Relaxed structures: Ti5NbIr6

One point defect at a time was put into Ti5NbIr6: Ti vacancy (next to 8 Ir, 2 Nb and 2 Ti); Ir vacancy (next to 5 Ir, 2 Nb and 6 Ti); N interstitial. The perfect cell has 24 atoms. Its lattice was held, and the atoms relaxed.

A neutral Ti vacancy (next to 8 Ir, 2 Nb and 2 Ti) in Ti5NbIr6 (Immm), 24-atom cell, relaxed in r2SCAN:
23
Lattice="-2.0931 -3.5097 -6.1199 2.0931 3.5097 -6.1199 4.1861 -7.0194 0" pbc="T T T"
Ti 0 0 -12.107
Ti 2.093 -3.51 -10.418
Ir 4.183 -5.3 -10.197
Ir 0.003 -1.719 -10.197
Ir 2.105 -5.062 -8.176
Ti -0.002 -3.519 -8.236
Ti 4.188 -3.501 -8.236
Ir 2.081 -1.957 -8.176
Ti 0 0 -8.012
Nb 1.88 -7.029 -6.415
Nb 2.306 0.01 -6.415
Ir 4.195 -5.1 -6.108
Ir 0 -5.027 -6.085
Ir 4.186 -1.992 -6.085
Ir -0.009 -1.92 -6.108
Ti 2.093 -3.51 -6.006
Ti 0 0 -4.359
Ir 2.104 -5.381 -4.13
Ir 2.082 -1.638 -4.13
Ti 0.174 -3.514 -3.74
Ti 4.012 -3.506 -3.74
Ir 4.212 -5.488 -2.07
Ir -0.026 -1.531 -2.07

A neutral Ti vacancy (next to 8 Ir, 2 Nb and 2 Ti) in Ti5NbIr6 (Immm), 24-atom cell, relaxed in PBEsol:
23
Lattice="-2.0761 -3.4964 -6.0834 2.0761 3.4964 -6.0834 4.1522 -6.9927 0" pbc="T T T"
Ti 0 0 -12.064
Ti 2.076 -3.496 -10.366
Ir 4.148 -5.313 -10.136
Ir 0.004 -1.68 -10.136
Ti 0.003 -3.487 -8.21
Ti 4.149 -3.506 -8.21
Ir 2.078 -5.058 -8.125
Ir 2.074 -1.935 -8.125
Ti 0 0 -7.944
Nb 1.878 -7 -6.332
Nb 2.274 0.007 -6.332
Ir 4.162 -5.08 -6.07
Ir 0.001 -5.006 -6.061
Ir 4.152 -1.987 -6.061
Ir -0.009 -1.913 -6.07
Ti 2.076 -3.496 -5.983
Ti 0 0 -4.324
Ir 2.088 -5.324 -4.091
Ir 2.065 -1.669 -4.091
Ti 0.142 -3.506 -3.735
Ti 4.01 -3.486 -3.735
Ir 4.169 -5.454 -2.058
Ir -0.017 -1.539 -2.058

A neutral Ir vacancy (next to 5 Ir, 2 Nb and 6 Ti) in Ti5NbIr6 (Immm), 24-atom cell, relaxed in r2SCAN:
23
Lattice="-2.0931 -3.5097 -6.1199 2.0931 3.5097 -6.1199 4.1861 -7.0194 0" pbc="T T T"
Ti 2.097 -3.391 -10.461
Ir 4.187 -5.419 -10.232
Ir -0.021 -1.642 -10.158
Ti -0.01 -3.569 -8.342
Ti 4.201 -3.484 -8.339
Ir 2.117 -5.092 -8.211
Ir 2.092 -1.913 -8.156
Ti 4.178 -6.994 -7.913
Nb 2.121 -6.987 -6.12
Ir 4.187 -4.998 -6.12
Ti -1.978 -3.637 -6.12
Ti 1.98 -3.628 -6.12
Ir 0.008 -2.005 -6.12
Ir 4.175 -1.976 -6.12
Nb 2.057 0.01 -6.12
Ti 4.178 -6.994 -4.327
Ir 2.092 -1.913 -4.083
Ir 2.117 -5.092 -4.029
Ti -0.01 -3.569 -3.898
Ti 4.201 -3.484 -3.901
Ir -0.021 -1.642 -2.082
Ir 4.187 -5.419 -2.008
Ti 2.097 -3.391 -1.779

A neutral Ir vacancy (next to 5 Ir, 2 Nb and 6 Ti) in Ti5NbIr6 (Immm), 24-atom cell, relaxed in PBEsol:
23
Lattice="-2.0761 -3.4964 -6.0834 2.0761 3.4964 -6.0834 4.1522 -6.9927 0" pbc="T T T"
Ti 2.081 -3.365 -10.412
Ir 4.153 -5.391 -10.183
Ir -0.025 -1.641 -10.092
Ti -0.009 -3.551 -8.305
Ti 4.166 -3.473 -8.291
Ir 2.103 -5.079 -8.171
Ir 2.075 -1.903 -8.1
Ti 4.144 -6.965 -7.875
Nb 2.106 -6.958 -6.083
Ir 4.153 -4.986 -6.083
Ti -1.949 -3.636 -6.083
Ti 1.951 -3.63 -6.083
Ir 0.008 -1.981 -6.083
Ir 4.141 -1.981 -6.083
Nb 2.041 0.01 -6.083
Ti 4.144 -6.965 -4.292
Ir 2.075 -1.903 -4.067
Ir 2.103 -5.079 -3.996
Ti -0.009 -3.551 -3.862
Ti 4.166 -3.473 -3.876
Ir -0.025 -1.641 -2.075
Ir 4.153 -5.391 -1.984
Ti 2.081 -3.365 -1.754

A neutral N interstitial in Ti5NbIr6 (Immm), 24-atom cell, relaxed in r2SCAN:
25
Lattice="-2.0931 -3.5097 -6.1199 2.0931 3.5097 -6.1199 4.1861 -7.0194 0" pbc="T T T"
Ti 0.003 -0.014 -12.226
Ti 2.029 -3.5 -10.457
Ir 4.197 -5.427 -10.19
Ir 0.012 -1.613 -10.185
Ti 0 -3.51 -8.359
Ti 4.186 -3.51 -8.415
Ir 2.095 -4.957 -8.212
Ir 2.096 -1.92 -8.183
N 2.093 -7.019 -8.051
Ti 4.159 -7.031 -7.896
Nb 2.093 0 -6.16
Ir 0.002 -5.015 -6.113
Ir 4.184 -5.024 -6.129
Ti 2.09 -3.495 -6.106
Ir -0.002 -2.004 -6.113
Ir 4.188 -1.996 -6.129
Nb 2.093 -7.019 -5.986
Ti 0.064 -0.01 -4.337
Ir 2.082 -5.102 -4.07
Ir 2.081 -1.897 -4.065
Ti 4.186 -3.51 -3.921
Ti 0 -3.51 -3.814
Ir 4.185 -5.573 -2.092
Ir -0.003 -1.59 -2.063
Ti 2.121 -3.498 -1.776

A neutral N interstitial in Ti5NbIr6 (Immm), 24-atom cell, relaxed in PBEsol:
25
Lattice="-2.0761 -3.4964 -6.0834 2.0761 3.4964 -6.0834 4.1522 -6.9927 0" pbc="T T T"
Ti 0.002 -0.016 -12.152
Ti 2.017 -3.487 -10.393
Ir 4.163 -5.4 -10.129
Ir 0.012 -1.614 -10.124
Ti 4.152 -3.496 -8.366
Ti 0 -3.496 -8.31
Ir 2.077 -4.947 -8.159
Ir 2.078 -1.906 -8.131
N 2.076 -6.993 -8.006
Ti 4.13 -7.004 -7.855
Ir 0.002 -4.999 -6.076
Ir 4.15 -5.009 -6.092
Ti 2.074 -3.48 -6.069
Ir -0.002 -1.994 -6.076
Ir 4.155 -1.984 -6.092
Nb 2.076 0 -6.115
Nb 2.076 -6.993 -5.956
Ti 0.059 -0.01 -4.31
Ir 2.065 -5.089 -4.045
Ir 2.064 -1.882 -4.04
Ti 4.152 -3.496 -3.899
Ti 0 -3.496 -3.797
Ir 4.151 -5.542 -2.075
Ir -0.002 -1.59 -2.048
Ti 2.098 -3.485 -1.772
